Relaxed structures: ScGa2AlO6

Shear strain was applied to ScGa2AlO6 between [11-20] and [1-100]. The strain is the decrease of the right angle between them, in hundredths of a radian. Only the atoms relaxed in the strained cells.

ScGa2AlO6 (R3), +1.2% shear strain between [11-20] and [1-100], relaxed in PBE (VASP):
10
Lattice="2.5377 -1.4549 4.528 0.0176 2.9404 4.528 -2.5553 -1.4855 4.528" pbc="T T T"
Sc -0.006 0.005 1.908
Ga 0.005 0.004 4.815
O 0.635 -1.606 5.693
O -1.714 0.231 5.691
O 1.079 1.372 5.69
O -0.951 -1.557 7.947
O 1.812 -0.029 7.945
O -0.86 1.583 7.938
Ga -0.004 -0.002 8.725
Al 0.005 -0.001 11.57

ScGa2AlO6 (R3), +2.4% shear strain between [11-20] and [1-100], relaxed in PBE (VASP):
10
Lattice="2.5288 -1.4397 4.528 0.0353 2.9404 4.528 -2.5641 -1.5008 4.528" pbc="T T T"
Sc -0.011 0.009 1.908
Ga 0.01 0.008 4.815
O 0.623 -1.604 5.695
O -1.711 0.218 5.69
O 1.088 1.38 5.689
O -0.962 -1.564 7.95
O 1.811 -0.018 7.947
O -0.849 1.576 7.933
Ga -0.008 -0.005 8.725
Al 0.009 -0.001 11.569

ScGa2AlO6 (R3), +3.6% shear strain between [11-20] and [1-100], relaxed in PBE (VASP):
10
Lattice="2.52 -1.4244 4.528 0.0529 2.9404 4.528 -2.573 -1.5161 4.528" pbc="T T T"
Sc -0.017 0.014 1.908
Ga 0.015 0.012 4.815
O 0.611 -1.601 5.697
O -1.707 0.205 5.689
O 1.097 1.387 5.688
O 1.811 -0.006 7.949
O -0.839 1.569 7.928
O -0.972 -1.572 7.953
Ga -0.013 -0.007 8.725
Al 0.014 -0.002 11.569
